Relaxed structures: La5GaSe4

Films of La5GaSe4 with (100) faces were cut to different thicknesses. Each has the bulk's composition, and bare surfaces. Indices refer to the conventional cell of the ordered crystal (I4/m). The in-plane lattice was held at the bulk's, and all atoms relaxed.

The (100) surface of La5GaSe4 (I4/m), 4.8 Å film, relaxed in r2SCAN:
10
Lattice="9.7573 0 0 0 6.1376 0 0 0 16.829" pbc="T T F"
Se 9.052 0 6.243
La 9.034 3.069 6.602
Se 2.013 3.069 7.517
La 1.883 0 7.834
Ga 4.879 0 8.415
La 4.879 3.069 8.415
La 7.874 0 8.995
Se 7.745 3.069 9.312
La 0.723 3.069 10.227
Se 0.706 0 10.586

The (100) surface of La5GaSe4 (I4/m), 4.8 Å film, relaxed in PBEsol:
10
Lattice="9.602 0 0 0 6.0408 0 0 0 16.829" pbc="T T F"
Se 8.846 0 6.271
La 8.852 3.02 6.639
Se 1.983 3.02 7.494
La 1.817 0 7.797
Ga 4.801 0 8.415
La 4.801 3.02 8.415
La 7.785 0 9.032
Se 7.619 3.02 9.335
La 0.75 3.02 10.19
Se 0.756 0 10.558

The (100) surface of La5GaSe4 (I4/m), 9.6 Å film, relaxed in r2SCAN:
20
Lattice="9.7573 0 0 0 6.1376 0 0 0 21.6287" pbc="T T F"
Se 8.889 0 6.38
La 8.902 3.069 6.679
Se 1.954 3.069 7.36
La 1.922 0 7.563
Ga 4.848 0 8.346
La 4.798 3.069 8.474
La 7.765 0 9.322
Se 7.783 3.069 9.355
Se 0.967 0 10.338
La 0.937 3.069 10.361
La 3.941 0 11.268
Se 3.912 3.069 11.29
Se 6.853 0 12.274
La 6.871 3.069 12.307
La 0.08 0 13.155
Ga 0.03 3.069 13.282
La 2.956 3.069 14.066
Se 2.924 0 14.269
La 5.734 0 14.95
Se 5.747 3.069 15.248

The (100) surface of La5GaSe4 (I4/m), 9.6 Å film, relaxed in PBEsol:
20
Lattice="9.602 0 0 0 6.0408 0 0 0 21.6287" pbc="T T F"
Se 8.703 0 6.438
La 8.757 3.02 6.74
Se 1.946 3.02 7.394
La 1.846 0 7.615
Ga 4.777 0 8.372
La 4.733 3.02 8.51
La 7.683 0 9.373
Se 7.653 3.02 9.384
La 0.93 3.02 10.324
Se 0.962 0 10.364
La 3.871 0 11.305
Se 3.839 3.02 11.265
Se 6.75 0 12.245
La 6.72 3.02 12.255
La 0.068 0 13.118
Ga 0.024 3.02 13.257
La 2.955 3.02 14.014
Se 2.855 0 14.235
La 5.646 0 14.889
Se 5.7 3.02 15.191

The (100) surface of La5GaSe4 (I4/m), 14.4 Å film, relaxed in r2SCAN:
30
Lattice="9.7573 0 0 0 6.1376 0 0 0 26.4284" pbc="T T F"
Se 8.911 0 6.334
La 8.935 3.069 6.615
Se 1.977 3.069 7.308
La 1.944 0 7.517
Ga 4.83 0 8.374
La 4.793 3.069 8.481
La 7.771 0 9.231
Se 7.804 3.069 9.288
Se 0.959 0 10.31
La 0.976 3.069 10.324
La 3.939 0 11.248
Se 3.901 3.069 11.323
Se 6.835 0 12.238
La 6.873 3.069 12.211
La 0 0 13.214
Ga 0 3.069 13.214
Se 2.922 0 14.19
La 2.884 3.069 14.217
Se 5.857 3.069 15.105
La 5.819 0 15.181
Se 8.799 0 16.118
La 8.782 3.069 16.105
Se 1.954 3.069 17.14
La 1.987 0 17.197
La 4.964 3.069 17.947
Ga 4.927 0 18.055
La 7.813 0 18.912
Se 7.78 3.069 19.12
La 0.822 3.069 19.813
Se 0.847 0 20.094

The (100) surface of La5GaSe4 (I4/m), 14.4 Å film, relaxed in PBEsol:
30
Lattice="9.602 0 0 0 6.0408 0 0 0 26.4284" pbc="T T F"
Se 8.725 0 6.435
La 8.789 3.02 6.717
Se 1.969 3.02 7.381
La 1.87 0 7.603
Ga 4.762 0 8.432
La 4.724 3.02 8.558
La 7.691 0 9.332
Se 7.67 3.02 9.362
La 0.967 3.02 10.325
Se 0.955 0 10.369
La 3.863 0 11.324
Se 3.828 3.02 11.343
Se 6.733 0 12.246
La 6.724 3.02 12.224
La 0 0 13.214
Ga 0 3.02 13.214
Se 2.869 0 14.183
La 2.878 3.02 14.204
La 5.739 0 15.105
Se 5.774 3.02 15.085
Se 8.647 0 16.06
La 8.635 3.02 16.104
La 1.911 0 17.096
Se 1.932 3.02 17.066
La 4.878 3.02 17.87
Ga 4.84 0 17.996
La 7.732 0 18.826
Se 7.633 3.02 19.048
La 0.813 3.02 19.711
Se 0.877 0 19.994

The (100) surface of La5GaSe4 (I4/m), 19.2 Å film, relaxed in r2SCAN:
40
Lattice="9.7573 0 0 0 6.1376 0 0 0 31.228" pbc="T T F"
Se 8.905 0 6.292
La 8.92 3.069 6.578
Se 1.967 3.069 7.27
La 1.932 0 7.481
Ga 4.833 0 8.305
La 4.793 3.069 8.43
La 7.771 0 9.195
Se 7.797 3.069 9.258
Se 0.955 0 10.28
La 0.96 3.069 10.272
La 3.94 0 11.191
Se 3.897 3.069 11.272
Se 6.831 0 12.197
La 6.876 3.069 12.17
La 9.752 0 13.189
Ga -0.001 3.069 13.195
Se 2.947 0 14.13
La 2.894 3.069 14.144
Se 5.85 3.069 15.1
La 5.851 0 15.166
Se 8.786 0 16.128
La 8.785 3.069 16.062
La 1.985 0 17.084
Se 1.931 3.069 17.098
Ga 4.88 0 18.033
La 4.884 3.069 18.039
Se 7.805 3.069 19.032
La 7.76 0 19.058
Se 0.982 0 19.956
La 0.939 3.069 20.037
Se 3.924 3.069 20.948
La 3.919 0 20.956
Se 6.839 0 21.97
La 6.865 3.069 22.033
La 0.086 0 22.798
Ga 0.045 3.069 22.923
La 2.946 3.069 23.747
Se 2.911 0 23.958
La 5.716 0 24.65
Se 5.731 3.069 24.936

The (100) surface of La5GaSe4 (I4/m), 19.2 Å film, relaxed in PBEsol:
40
Lattice="9.602 0 0 0 6.0408 0 0 0 31.228" pbc="T T F"
Se 8.717 0 6.43
La 8.774 3.02 6.717
Se 1.957 3.02 7.384
La 1.857 0 7.605
Ga 4.759 0 8.407
La 4.721 3.02 8.549
La 7.687 0 9.329
Se 7.664 3.02 9.367
La 0.955 3.02 10.321
Se 0.949 0 10.378
La 3.865 0 11.308
Se 3.824 3.02 11.332
Se 6.73 0 12.244
La 6.727 3.02 12.224
La 9.597 0 13.23
Ga 0 3.02 13.229
Se 2.89 0 14.165
La 2.888 3.02 14.179
La 5.767 0 15.129
Se 5.767 3.02 15.118
Se 8.636 0 16.11
La 8.636 3.02 16.099
La 1.913 0 17.049
Se 1.911 3.02 17.063
Ga 4.801 0 17.999
La 4.806 3.02 17.998
La 7.676 0 19.004
Se 7.673 3.02 18.984
Se 0.977 0 19.896
La 0.936 3.02 19.92
La 3.846 0 20.907
Se 3.852 3.02 20.85
Se 6.739 0 21.861
La 6.716 3.02 21.899
La 0.08 0 22.679
Ga 0.042 3.02 22.821
La 2.944 3.02 23.623
Se 2.844 0 23.844
La 5.63 0 24.511
Se 5.686 3.02 24.798
